Relaxed structures: Hf4Se7Te

In Hf4Se7Te, one Se atom in 21 (site 6 of 7) was replaced by As or Sb. All runs used one cell of 36 atoms, in which the atoms and the lattice relaxed.

As substituting for Se (site 6 of 7) in Hf4Se7Te (P3m1), 1 in 21, relaxed in r2SCAN+D3(BJ):
{"group": "P31m", "cell": {"a": 6.533, "c": 24.964}, "sites": [["As", "1a", 0, 0, 0.5618], ["Hf", "3c", 0, 0.3276, 0.4999], ["Hf", "3c", 0, 0.3333, 0.254], ["Hf", "3c", 0, 0.3333, 0.0087], ["Hf", "3c", 0, 0.3334, 0.7428], ["Se", "1a", 0, 0, 0.0687], ["Se", "1a", 0, 0, 0.3157], ["Se", "1a", 0, 0, 0.8052], ["Se", "2b", "1/3", "2/3", 0.0687], ["Se", "2b", "1/3", "2/3", 0.3157], ["Se", "2b", "1/3", "2/3", 0.5613], ["Se", "2b", "1/3", "2/3", 0.8052], ["Se", "3c", 0, 0.664, 0.437], ["Se", "3c", 0, 0.6667, 0.1917], ["Se", "3c", 0, 0.6676, 0.6811], ["Te", "3c", 0, 0.6667, 0.9337]]}

As substituting for Se (site 6 of 7) in Hf4Se7Te (P3m1), 1 in 21, relaxed in rVV10:
{"group": "P31m", "cell": {"a": 6.608, "c": 24.99}, "sites": [["As", "1a", 0, 0, 0.5631], ["Hf", "3c", 0, 0.3271, 0.4997], ["Hf", "3c", 0, 0.3333, 0.2538], ["Hf", "3c", 0, 0.3333, 0.0088], ["Hf", "3c", 0, 0.3334, 0.7431], ["Se", "1a", 0, 0, 0.07], ["Se", "1a", 0, 0, 0.3168], ["Se", "1a", 0, 0, 0.8067], ["Se", "2b", "1/3", "2/3", 0.07], ["Se", "2b", "1/3", "2/3", 0.3167], ["Se", "2b", "1/3", "2/3", 0.5622], ["Se", "2b", "1/3", "2/3", 0.8066], ["Se", "3c", 0, 0.6637, 0.4356], ["Se", "3c", 0, 0.6667, 0.1904], ["Se", "3c", 0, 0.6678, 0.6802], ["Te", "3c", 0, 0.6667, 0.9325]]}

Sb substituting for Se (site 6 of 7) in Hf4Se7Te (P3m1), 1 in 21, relaxed in r2SCAN+D3(BJ):
{"group": "P31m", "cell": {"a": 6.539, "c": 25.215}, "sites": [["Hf", "3c", 0, 0.3333, 0.7478], ["Hf", "3c", 0, 0.3333, 0.9909], ["Hf", "3c", 0, 0.3334, 0.2542], ["Hf", "3c", 0, 0.3352, 0.504], ["Sb", "1a", 0, 0, 0.4299], ["Se", "1a", 0, 0, 0.1926], ["Se", "1a", 0, 0, 0.6867], ["Se", "1a", 0, 0, 0.9315], ["Se", "2b", "1/3", "2/3", 0.1926], ["Se", "2b", "1/3", "2/3", 0.4414], ["Se", "2b", "1/3", "2/3", 0.6867], ["Se", "2b", "1/3", "2/3", 0.9315], ["Se", "3c", 0, 0.6667, 0.8093], ["Se", "3c", 0, 0.6673, 0.3154], ["Se", "3c", 0, 0.668, 0.5651], ["Te", "3c", 0, 0.6666, 0.065]]}

Sb substituting for Se (site 6 of 7) in Hf4Se7Te (P3m1), 1 in 21, relaxed in rVV10:
{"group": "P31m", "cell": {"a": 6.613, "c": 25.216}, "sites": [["Hf", "3c", 0, 0.3333, 0.0093], ["Hf", "3c", 0, 0.3333, 0.2521], ["Hf", "3c", 0, 0.3334, 0.746], ["Hf", "3c", 0, 0.3354, 0.4957], ["Sb", "1a", 0, 0, 0.5712], ["Se", "1a", 0, 0, 0.0699], ["Se", "1a", 0, 0, 0.3145], ["Se", "1a", 0, 0, 0.8089], ["Se", "2b", "1/3", "2/3", 0.0699], ["Se", "2b", "1/3", "2/3", 0.3145], ["Se", "2b", "1/3", "2/3", 0.5596], ["Se", "2b", "1/3", "2/3", 0.8088], ["Se", "3c", 0, "2/3", 0.1893], ["Se", "3c", 0, 0.6676, 0.6835], ["Se", "3c", 0, 0.6677, 0.4334], ["Te", "3c", 0, 0.6666, 0.9338]]}
